Trigonal Tl2CrO2F from first principles

The starting structure is that of Li2FeO2F (P-3m1), with Fe replaced by Cr, and Li replaced by Tl.

Method
VASP relaxed the atoms and the lattice in PBE+U, with PBE PAW potentials (O, F, Cr_pv, Tl_d), a 520 eV cutoff, Gaussian smearing of 0.05 eV, U = 3.7 eV on Cr d and 8×8×1 k-points along the computed cell's own vectors. r2SCAN was run once at that geometry, with no U, from the same starting spins. Its potential for Cr has the 3p shell in the core. The spins are collinear and spin–orbit coupling is left out, so no moment has an orbital part. An atom's moment is the part within a sphere round it, so the atoms' moments needn't add up to the cell's. In a test, such moments on V to Ni lay typically 0.2 to 0.4 μB from measured ordered moments. In a test, a search of spin orders like the one below ended with antiparallel spins for three in four known antiferromagnets, and with parallel ones for seven in eight ferromagnets.

Computing times, on virtual CPUs of a shared Intel Xeon server
Method | k-points | Work | Runs | Total CPU time
PBE+U (VASP) | 8×8×1 | 1 cell of 12 atoms, relaxed | 8 | 5.5 h
r2SCAN (VASP) | 8×8×1 | 1 cell of 12 atoms, fixed geometry | 1 | 63 min
A total includes any relaxation, mostly from another method's geometry, and further runs for band edges, spin states, other properties or references, whose cells and meshes can differ.

A machine-learned potential finds that the relaxed structure, once disturbed, distorts and gains about 125 meV per atom or more. The atoms moved far, or the cell changed much in shape, as it relaxed. So its bonds may not be those of the starting structure. The PBE+U formation energy is against the pure elements, each relaxed by the same method but with no U on Cr. It includes the fitted corrections of Wang et al. (2021) that the Materials Project uses: −0.687 eV for each O, −0.462 eV for each F and −1.999 eV for each Cr. In a test on known compounds, such values lay typically 0.05 eV per atom from measured enthalpies, and over 0.18 in one case of ten. It doesn't show whether the crystal is stable against other compounds.

Structure
The crystal is trigonal (P-3m1). Its 12-atom cell in extended XYZ format, in Å:
12
Lattice="3.2384 0 0 -1.6192 2.8045 0 0 0 20.4735" pbc="T T T"
O 1.619 0.935 18.305
O 0 1.87 2.168
O 0 0 4.103
O 0 0 16.37
F 1.619 0.935 8.253
F 0 1.87 12.22
Cr 0 1.87 17.336
Cr 1.619 0.935 3.137
Tl 0 0 0
Tl 0 0 10.237
Tl 1.619 0.935 14.191
Tl 0 1.87 6.282

Spin moments in μB, in the same order of atoms:
PBE+U: −0.06 −0.06 −0.06 −0.06 0.00 0.00 3.04 3.04 −0.01 0.00 0.00 0.00
r2SCAN: −0.04 −0.04 −0.04 −0.04 0.00 0.00 2.97 2.97 0.00 0.00 0.00 0.00

Results
Net spin moment of the 12-atom cell: PBE+U gives 6.00 μB, r2SCAN gives 5.97 μB
Formation energy: PBE+U gives −1.677 eV/atom
Volume: PBE+U gives 15.50 Å³ per atom

In PBE+U the state given has parallel spins, and a gap at the computed k-points. Its spins started with sizes of 4 μB on Cr. The crystal was first relaxed from a start with parallel spins, and two other patterns of signs were then tried at that geometry. The first state is the one given. The nearest other had antiparallel spins that cancel, and lay within 1 meV per atom of Cr of it, above or below. So small a difference leaves the true order open. The relaxation kept the symmetry of the atoms and their starting spins. Any distortions of under 0.02 Å were then averaged out.